Relaxed structures: SrPbRu2O6

Biaxial strain was applied to SrPbRu2O6 in the (001) plane. Positive strain is tensile. Indices refer to the conventional cell of the ordered crystal (Amm2). The atoms and the rest of the lattice relaxed, so that the only stress is the imposed one.

SrPbRu2O6 (Amm2), +0.8% biaxial strain in the (001) plane, relaxed in PBEsol (Quantum ESPRESSO):
{"group": "Amm2", "cell": {"a": 7.457, "b": 3.243, "c": 9.996}, "sites": [["O", "2a", 0, 0, 0.0567], ["O", "2b", 0.5, 0, 0.944], ["O", "4c", 0.2102, 0, 0.3811], ["O", "4c", 0.2932, 0, 0.6207], ["Pb", "2a", 0, 0, 0.7459], ["Ru", "4c", 0.2508, 0, 0.9996], ["Sr", "2b", 0.5, 0, 0.2506]]}

SrPbRu2O6 (Amm2), +1.6% biaxial strain in the (001) plane, relaxed in PBEsol (Quantum ESPRESSO):
{"group": "Amm2", "cell": {"a": 7.516, "b": 3.269, "c": 9.911}, "sites": [["O", "2a", 0, 0, 0.0554], ["O", "2b", 0.5, 0, 0.9457], ["O", "4c", 0.2112, 0, 0.3808], ["O", "4c", 0.2919, 0, 0.621], ["Pb", "2a", 0, 0, 0.7457], ["Ru", "4c", 0.2507, 0, 0.9995], ["Sr", "2b", 0.5, 0, 0.2508]]}

SrPbRu2O6 (Amm2), +2.4% biaxial strain in the (001) plane, relaxed in PBEsol (Quantum ESPRESSO):
{"group": "Amm2", "cell": {"a": 7.575, "b": 3.294, "c": 9.836}, "sites": [["O", "2a", 0, 0, 0.0548], ["O", "2b", 0.5, 0, 0.9472], ["O", "4c", 0.2121, 0, 0.3805], ["O", "4c", 0.2908, 0, 0.6212], ["Pb", "2a", 0, 0, 0.745], ["Ru", "4c", 0.2507, 0, 0.9993], ["Sr", "2b", 0.5, 0, 0.251]]}

SrPbRu2O6 (Amm2), +2.4% biaxial strain in the (001) plane, other dimensions held, relaxed in PBEsol (Quantum ESPRESSO):
{"group": "Amm2", "cell": {"a": 7.575, "b": 3.294, "c": 10.081}, "sites": [["O", "2a", 0, 0, 0.0553], ["O", "2b", 0.5, 0, 0.9461], ["O", "4c", 0.2125, 0, 0.383], ["O", "4c", 0.2915, 0, 0.6196], ["Pb", "2a", 0, 0, 0.7428], ["Ru", "4c", 0.2511, 0, 0.9995], ["Sr", "2b", 0.5, 0, 0.2519]]}
